Relaxed structures: CuAl

Films of CuAl with (110) faces were cut to different thicknesses. Each has the bulk's composition, and bare surfaces. The in-plane lattice was held at the bulk's, and all atoms relaxed.

CuAl (P4/mmm), relaxed in PBE (VASP):
{"group": "P4/mmm", "cell": {"a": 2.81, "c": 3.437}, "sites": [["Al", "1d", 0.5, 0.5, 0.5], ["Cu", "1a", 0, 0, 0]]}

The (110) surface of CuAl (P4/mmm), 4.1 Å film, relaxed in PBE (VASP):
4
Lattice="3.4368 0 0 0 3.9735 0 0 0 15.055" pbc="T T F"
Al 1.718 0 6.479
Cu 0 1.987 6.639
Cu 0 0 8.416
Al 1.718 1.987 8.576

The (110) surface of CuAl (P4/mmm), 6.2 Å film, relaxed in PBE (VASP):
6
Lattice="3.4368 0 0 0 3.9735 0 0 0 17.11" pbc="T T F"
Al 1.718 0 6.49
Cu 0 1.987 6.657
Cu 0 0 8.555
Al 1.718 1.987 8.555
Cu 0 1.987 10.453
Al 1.718 0 10.62

The (110) surface of CuAl (P4/mmm), 8.2 Å film, relaxed in PBE (VASP):
8
Lattice="3.4368 0 0 0 3.9735 0 0 0 19.1651" pbc="T T F"
Al 1.718 0 6.495
Cu 0 1.987 6.684
Cu 0 0 8.591
Al 1.718 1.987 8.58
Al 1.718 0 10.585
Cu 0 1.987 10.574
Cu 0 0 12.481
Al 1.718 1.987 12.67

The (110) surface of CuAl (P4/mmm), 10.3 Å film, relaxed in PBE (VASP):
10
Lattice="3.4368 0 0 0 3.9735 0 0 0 21.2201" pbc="T T F"
Al 1.718 0 6.52
Cu 0 1.987 6.719
Cu 0 0 8.62
Al 1.718 1.987 8.601
Al 1.718 0 10.61
Cu 0 1.987 10.61
Cu 0 0 12.6
Al 1.718 1.987 12.619
Cu 0 1.987 14.501
Al 1.718 0 14.7
